Relaxed structures: BaMgAgGe2

In BaMgAgGe2, one Ge atom in 18 was replaced by Zn or In. All runs used one cell of 45 atoms, in which the atoms and the lattice relaxed.

BaMgAgGe2 (I-4m2), relaxed in PBEsol:
{"group": "I-4m2", "cell": {"a": 4.521, "c": 11.186}, "sites": [["Ag", "2c", 0, 0.5, 0.25], ["Ba", "2a", 0, 0, 0], ["Ge", "4e", 0, 0, 0.3865], ["Mg", "2d", 0, 0.5, 0.75]]}

BaMgAgGe2 (I-4m2), relaxed in r2SCAN+D3(BJ):
{"group": "I-4m2", "cell": {"a": 4.551, "c": 11.172}, "sites": [["Ag", "2c", 0, 0.5, 0.25], ["Ba", "2a", 0, 0, 0], ["Ge", "4e", 0, 0, 0.3866], ["Mg", "2d", 0, 0.5, 0.75]]}

BaMgAgGe2 (I-4m2), relaxed in HSE06:
{"group": "I-4m2", "cell": {"a": 4.59, "c": 11.273}, "sites": [["Ag", "2c", 0, 0.5, 0.25], ["Ba", "2a", 0, 0, 0], ["Ge", "4e", 0, 0, 0.3875], ["Mg", "2d", 0, 0.5, 0.75]]}

BaMgAgGe2 (I-4m2), relaxed in HSE12s:
{"group": "I-4m2", "cell": {"a": 4.598, "c": 11.277}, "sites": [["Ag", "2c", 0, 0.5, 0.25], ["Ba", "2a", 0, 0, 0], ["Ge", "4e", 0, 0, 0.3878], ["Mg", "2d", 0, 0.5, 0.75]]}

Zn substituting for Ge in BaMgAgGe2 (I-4m2), 1 in 18, relaxed in r2SCAN:
{"group": "Imm2", "cell": {"a": 13.694, "b": 13.751, "c": 11.308}, "sites": [["Ag", "2a", 0, 0, 0.918], ["Ag", "4c", 0.162, 0.5, 0.4177], ["Ag", "4d", 0, 0.3344, 0.9164], ["Ag", "8e", 0.1666, 0.166, 0.4164], ["Ba", "2b", 0, 0.5, 0.6674], ["Ba", "4c", 0.1662, 0, 0.167], ["Ba", "4d", 0, 0.1651, 0.6684], ["Ba", "8e", 0.1673, 0.3321, 0.1638], ["Ge", "2b", 0, 0.5, 0.0553], ["Ge", "4c", 0.1675, 0, 0.5528], ["Ge", "4c", 0.171, 0, 0.78], ["Ge", "4d", 0, 0.167, 0.0524], ["Ge", "4d", 0, 0.1692, 0.2795], ["Ge", "8e", 0.1668, 0.3332, 0.78], ["Ge", "8e", 0.167, 0.3329, 0.5543], ["Mg", "2a", 0, 0, 0.4173], ["Mg", "4c", 0.1644, 0.5, 0.9171], ["Mg", "4d", 0, 0.3333, 0.42], ["Mg", "8e", 0.167, 0.1661, 0.9163], ["Zn", "2b", 0, 0.5, 0.2764]]}

Zn substituting for Ge in BaMgAgGe2 (I-4m2), 1 in 18, relaxed in PBEsol:
{"group": "Imm2", "cell": {"a": 13.515, "b": 13.556, "c": 11.24}, "sites": [["Ag", "2a", 0, 0, 0.9173], ["Ag", "4c", 0.1634, 0.5, 0.418], ["Ag", "4d", 0, 0.3342, 0.9165], ["Ag", "8e", 0.1667, 0.1663, 0.4166], ["Ba", "2b", 0, 0.5, 0.6671], ["Ba", "4c", 0.1661, 0, 0.1673], ["Ba", "4d", 0, 0.1656, 0.6675], ["Ba", "8e", 0.1673, 0.3324, 0.1641], ["Ge", "2b", 0, 0.5, 0.0561], ["Ge", "4c", 0.1674, 0, 0.5528], ["Ge", "4c", 0.1702, 0, 0.7797], ["Ge", "4d", 0, 0.1669, 0.053], ["Ge", "4d", 0, 0.1694, 0.28], ["Ge", "8e", 0.1669, 0.3331, 0.7799], ["Ge", "8e", 0.1671, 0.333, 0.5542], ["Mg", "2a", 0, 0, 0.4169], ["Mg", "4c", 0.1643, 0.5, 0.9171], ["Mg", "4d", 0, 0.3351, 0.4189], ["Mg", "8e", 0.1667, 0.1661, 0.9163], ["Zn", "2b", 0, 0.5, 0.2767]]}

Zn substituting for Ge in BaMgAgGe2 (I-4m2), 1 in 18, relaxed in r2SCAN+D3(BJ):
{"group": "Imm2", "cell": {"a": 13.594, "b": 13.645, "c": 11.237}, "sites": [["Ag", "2a", 0, 0, 0.9177], ["Ag", "4c", 0.162, 0.5, 0.4177], ["Ag", "4d", 0, 0.3342, 0.9164], ["Ag", "8e", 0.1667, 0.1661, 0.4165], ["Ba", "2b", 0, 0.5, 0.6675], ["Ba", "4c", 0.1661, 0, 0.167], ["Ba", "4d", 0, 0.1651, 0.6682], ["Ba", "8e", 0.1672, 0.3323, 0.1639], ["Ge", "2b", 0, 0.5, 0.0553], ["Ge", "4c", 0.1675, 0, 0.5529], ["Ge", "4c", 0.171, 0, 0.7799], ["Ge", "4d", 0, 0.1671, 0.0526], ["Ge", "4d", 0, 0.1695, 0.2796], ["Ge", "8e", 0.1668, 0.3332, 0.7799], ["Ge", "8e", 0.1671, 0.3329, 0.5544], ["Mg", "2a", 0, 0, 0.4172], ["Mg", "4c", 0.1644, 0.5, 0.9171], ["Mg", "4d", 0, 0.334, 0.4198], ["Mg", "8e", 0.1669, 0.1661, 0.9163], ["Zn", "2b", 0, 0.5, 0.2761]]}

Zn substituting for Ge in BaMgAgGe2 (I-4m2), 1 in 18, relaxed in HSE06:
{"group": "Imm2", "cell": {"a": 13.716, "b": 13.777, "c": 11.34}, "sites": [["Ag", "2a", 0, 0, 0.9181], ["Ag", "4c", 0.1635, 0.5, 0.4194], ["Ag", "4d", 0, 0.3341, 0.9163], ["Ag", "8e", 0.1665, 0.1661, 0.4163], ["Ba", "2b", 0, 0.5, 0.6677], ["Ba", "4c", 0.1659, 0, 0.167], ["Ba", "4d", 0, 0.1646, 0.6689], ["Ba", "8e", 0.1675, 0.3319, 0.1631], ["Ge", "2b", 0, 0.5, 0.0545], ["Ge", "4c", 0.1675, 0, 0.5536], ["Ge", "4c", 0.1717, 0, 0.7788], ["Ge", "4d", 0, 0.1671, 0.0531], ["Ge", "4d", 0, 0.1695, 0.2781], ["Ge", "8e", 0.1669, 0.3331, 0.779], ["Ge", "8e", 0.1671, 0.3327, 0.5555], ["Mg", "2a", 0, 0, 0.4176], ["Mg", "4c", 0.1646, 0.5, 0.9169], ["Mg", "4d", 0, 0.332, 0.4214], ["Mg", "8e", 0.1672, 0.166, 0.9162], ["Zn", "2b", 0, 0.5, 0.275]]}

Zn substituting for Ge in BaMgAgGe2 (I-4m2), 1 in 18, relaxed in HSE12s:
{"group": "Imm2", "cell": {"a": 13.743, "b": 13.808, "c": 11.344}, "sites": [["Ag", "2a", 0, 0, 0.9181], ["Ag", "4c", 0.1636, 0.5, 0.4197], ["Ag", "4d", 0, 0.3341, 0.9162], ["Ag", "8e", 0.1665, 0.1661, 0.4163], ["Ba", "2b", 0, 0.5, 0.6676], ["Ba", "4c", 0.166, 0, 0.167], ["Ba", "4d", 0, 0.1645, 0.6691], ["Ba", "8e", 0.1675, 0.3319, 0.163], ["Ge", "2b", 0, 0.5, 0.0541], ["Ge", "4c", 0.1675, 0, 0.5539], ["Ge", "4c", 0.1718, 0, 0.7784], ["Ge", "4d", 0, 0.167, 0.0534], ["Ge", "4d", 0, 0.1693, 0.2776], ["Ge", "8e", 0.167, 0.333, 0.7787], ["Ge", "8e", 0.1671, 0.3326, 0.5558], ["Mg", "2a", 0, 0, 0.4177], ["Mg", "4c", 0.1647, 0.5, 0.9168], ["Mg", "4d", 0, 0.3313, 0.4219], ["Mg", "8e", 0.1672, 0.166, 0.9161], ["Zn", "2b", 0, 0.5, 0.2749]]}

In substituting for Ge in BaMgAgGe2 (I-4m2), 1 in 18, relaxed in r2SCAN:
{"group": "Imm2", "cell": {"a": 13.75, "b": 13.799, "c": 11.327}, "sites": [["Ag", "2a", 0, 0, 0.9175], ["Ag", "4c", 0.1729, 0.5, 0.4223], ["Ag", "4d", 0, 0.3334, 0.9146], ["Ag", "8e", 0.1658, 0.1662, 0.4162], ["Ba", "2b", 0, 0.5, 0.6642], ["Ba", "4c", 0.1661, 0, 0.1676], ["Ba", "4d", 0, 0.1652, 0.6698], ["Ba", "8e", 0.1679, 0.3313, 0.1633], ["Ge", "2b", 0, 0.5, 0.0478], ["Ge", "4c", 0.167, 0, 0.5526], ["Ge", "4c", 0.1683, 0, 0.779], ["Ge", "4d", 0, 0.1654, 0.2773], ["Ge", "4d", 0, 0.1667, 0.0513], ["Ge", "8e", 0.167, 0.333, 0.5548], ["Ge", "8e", 0.1672, 0.3328, 0.7804], ["In", "2b", 0, 0.5, 0.2853], ["Mg", "2a", 0, 0, 0.4178], ["Mg", "4c", 0.1663, 0.5, 0.9155], ["Mg", "4d", 0, 0.323, 0.4223], ["Mg", "8e", 0.1674, 0.166, 0.916]]}

In substituting for Ge in BaMgAgGe2 (I-4m2), 1 in 18, relaxed in PBEsol:
{"group": "Imm2", "cell": {"a": 13.573, "b": 13.607, "c": 11.257}, "sites": [["Ag", "2a", 0, 0, 0.9171], ["Ag", "4c", 0.1732, 0.5, 0.4226], ["Ag", "4d", 0, 0.3333, 0.9147], ["Ag", "8e", 0.1659, 0.1663, 0.4163], ["Ba", "2b", 0, 0.5, 0.6643], ["Ba", "4c", 0.1661, 0, 0.1677], ["Ba", "4d", 0, 0.1656, 0.6693], ["Ba", "8e", 0.1679, 0.3315, 0.1635], ["Ge", "2b", 0, 0.5, 0.0481], ["Ge", "4c", 0.1669, 0, 0.5527], ["Ge", "4c", 0.1676, 0, 0.7788], ["Ge", "4d", 0, 0.1655, 0.2773], ["Ge", "4d", 0, 0.1667, 0.0514], ["Ge", "8e", 0.1671, 0.3331, 0.5548], ["Ge", "8e", 0.1673, 0.3328, 0.7804], ["In", "2b", 0, 0.5, 0.2852], ["Mg", "2a", 0, 0, 0.4175], ["Mg", "4c", 0.1665, 0.5, 0.9154], ["Mg", "4d", 0, 0.3237, 0.4221], ["Mg", "8e", 0.1673, 0.1659, 0.916]]}

In substituting for Ge in BaMgAgGe2 (I-4m2), 1 in 18, relaxed in r2SCAN+D3(BJ):
{"group": "Imm2", "cell": {"a": 13.651, "b": 13.697, "c": 11.258}, "sites": [["Ag", "2a", 0, 0, 0.9173], ["Ag", "4c", 0.1727, 0.5, 0.4223], ["Ag", "4d", 0, 0.3332, 0.9147], ["Ag", "8e", 0.1658, 0.1663, 0.4162], ["Ba", "2b", 0, 0.5, 0.6645], ["Ba", "4c", 0.1661, 0, 0.1676], ["Ba", "4d", 0, 0.1653, 0.6696], ["Ba", "8e", 0.1679, 0.3314, 0.1634], ["Ge", "2b", 0, 0.5, 0.0476], ["Ge", "4c", 0.1669, 0, 0.5526], ["Ge", "4c", 0.1681, 0, 0.779], ["Ge", "4d", 0, 0.1655, 0.2774], ["Ge", "4d", 0, 0.1666, 0.0514], ["Ge", "8e", 0.167, 0.333, 0.5548], ["Ge", "8e", 0.1672, 0.3328, 0.7803], ["In", "2b", 0, 0.5, 0.2849], ["Mg", "2a", 0, 0, 0.4177], ["Mg", "4c", 0.1665, 0.5, 0.9155], ["Mg", "4d", 0, 0.3235, 0.4223], ["Mg", "8e", 0.1673, 0.166, 0.916]]}

In substituting for Ge in BaMgAgGe2 (I-4m2), 1 in 18, relaxed in HSE06:
{"group": "Imm2", "cell": {"a": 13.772, "b": 13.82, "c": 11.356}, "sites": [["Ag", "2a", 0, 0, 0.9176], ["Ag", "4c", 0.1729, 0.5, 0.4227], ["Ag", "4d", 0, 0.3332, 0.9146], ["Ag", "8e", 0.1658, 0.1662, 0.4161], ["Ba", "2b", 0, 0.5, 0.6644], ["Ba", "4c", 0.1661, 0, 0.1677], ["Ba", "4d", 0, 0.1652, 0.6697], ["Ba", "8e", 0.168, 0.3312, 0.1631], ["Ge", "2b", 0, 0.5, 0.0486], ["Ge", "4c", 0.167, 0, 0.5536], ["Ge", "4c", 0.1687, 0, 0.7779], ["Ge", "4d", 0, 0.1657, 0.2764], ["Ge", "4d", 0, 0.1667, 0.0525], ["Ge", "8e", 0.167, 0.333, 0.5557], ["Ge", "8e", 0.1673, 0.3329, 0.7793], ["In", "2b", 0, 0.5, 0.2838], ["Mg", "2a", 0, 0, 0.418], ["Mg", "4c", 0.1665, 0.5, 0.9155], ["Mg", "4d", 0, 0.3233, 0.4227], ["Mg", "8e", 0.1673, 0.166, 0.916]]}

In substituting for Ge in BaMgAgGe2 (I-4m2), 1 in 18, relaxed in HSE12s:
{"group": "Imm2", "cell": {"a": 13.798, "b": 13.849, "c": 11.36}, "sites": [["Ag", "2a", 0, 0, 0.9177], ["Ag", "4c", 0.1727, 0.5, 0.4227], ["Ag", "4d", 0, 0.3332, 0.9146], ["Ag", "8e", 0.1658, 0.1663, 0.4161], ["Ba", "2b", 0, 0.5, 0.6644], ["Ba", "4c", 0.1661, 0, 0.1677], ["Ba", "4d", 0, 0.1651, 0.6698], ["Ba", "8e", 0.168, 0.3312, 0.163], ["Ge", "2b", 0, 0.5, 0.0486], ["Ge", "4c", 0.1669, 0, 0.5538], ["Ge", "4c", 0.1688, 0, 0.7776], ["Ge", "4d", 0, 0.1657, 0.2761], ["Ge", "4d", 0, 0.1667, 0.0528], ["Ge", "8e", 0.167, 0.3329, 0.556], ["Ge", "8e", 0.1673, 0.3328, 0.7791], ["In", "2b", 0, 0.5, 0.2835], ["Mg", "2a", 0, 0, 0.418], ["Mg", "4c", 0.1665, 0.5, 0.9155], ["Mg", "4d", 0, 0.3233, 0.4228], ["Mg", "8e", 0.1673, 0.166, 0.916]]}
